NaS2F2 (C2/m)

NaS2F2 was modelled from RbO2F2 (C2/m) by replacing Rb by Na, then replacing O by S.

Structure relaxed by r2SCAN in our DFT code. Relaxed separately: the hybrid HSE06 (our DFT code), PBEsol (our DFT code) and r2SCAN+rVV10 (our DFT code).

Computing times, on virtual CPUs of a shared AMD EPYC server
Method | k-points | One run
r2SCAN (our DFT code) | 10×10×5 | 41 s on 1 CPU
PBEsol (our DFT code) | 10×10×5 | 23 s on 1 CPU
r2SCAN+rVV10 (our DFT code) | 10×10×5 | 25 s on 1 CPU
HSE06 (our DFT code) | 8×8×4 | 34 s on 2 CPUs
One run is the wall time to compute the 5-atom cell from scratch, at fixed geometry with those k-points, plus any analysis of its bands, orbitals and charges, which differs between methods.

The cell's proportions changed by 75% as it relaxed. A machine-learned potential finds that this structure, once disturbed, distorts and gains at least 75 meV per atom. The formation energy's elemental references include the S8 molecule. HSE06 tends to make a metal's bands too wide and its moments too large, so a GGA is often nearer to measurement. The density of states is a broadened average over interpolated bands, and can be 20% or more from the value at the Fermi level itself.

Monoclinic, C2/m (No. 12), with a = 6.658 Å, b = 3.155 Å, c = 8.402 Å, β = 112.0°
S 4i (0.388, 0, 0.393)
F 4i (0.400, 0, 0.149)
Na 2a (0, 0, 0)

Formation energy (eV/atom): r2SCAN gives −1.376, HSE06 gives −1.204, PBEsol gives −1.309, r2SCAN+rVV10 gives −1.437
Volume per atom (Å³): r2SCAN gives 16.36, HSE06 gives 17.25, PBEsol gives 16.36, r2SCAN+rVV10 gives 15.83
Bulk modulus (GPa): HSE06 gives 22, PBEsol gives 29
Density of states at E_F (states/eV per atom): r2SCAN gives 0.08, HSE06 gives 0.07, PBEsol gives 0.08, r2SCAN+rVV10 gives 0.08
Shear modulus (GPa): HSE06 gives 14, PBEsol gives 16
Debye temperature from elasticity (K): HSE06 gives 311, PBEsol gives 326

It has no band gap in r2SCAN, and the states at the Fermi level are mainly S p. It has none in HSE06 either. The machine-learned potential SevenNet-l3i5 has no result, as it relaxes the crystal to another structure.

At 0 K, r2SCAN finds it unstable, with imaginary vibration at the zone centre (down to 93i cm⁻¹), though local-orbital LDA in the program SIESTA finds no imaginary vibration at the zone centre.